Relaxed structures: VN

In VN, every V atom was replaced by Nb, Mo or Ta. Each began in the structure of VN, and the atoms and the lattice relaxed within its symmetry.

VN (P-6m2), relaxed in PBEsol (GPAW):
{"group": "P-6m2", "cell": {"a": 2.719, "c": 2.631}, "sites": [["N", "1e", "2/3", "1/3", 0], ["V", "1b", 0, 0, 0.5]]}

TaN (P-6m2), held on the lattice of VN, relaxed in PBEsol (GPAW):
{"group": "P-6m2", "cell": {"a": 2.719, "c": 2.631}, "sites": [["N", "1e", "2/3", "1/3", 0], ["Ta", "1b", 0, 0, 0.5]]}
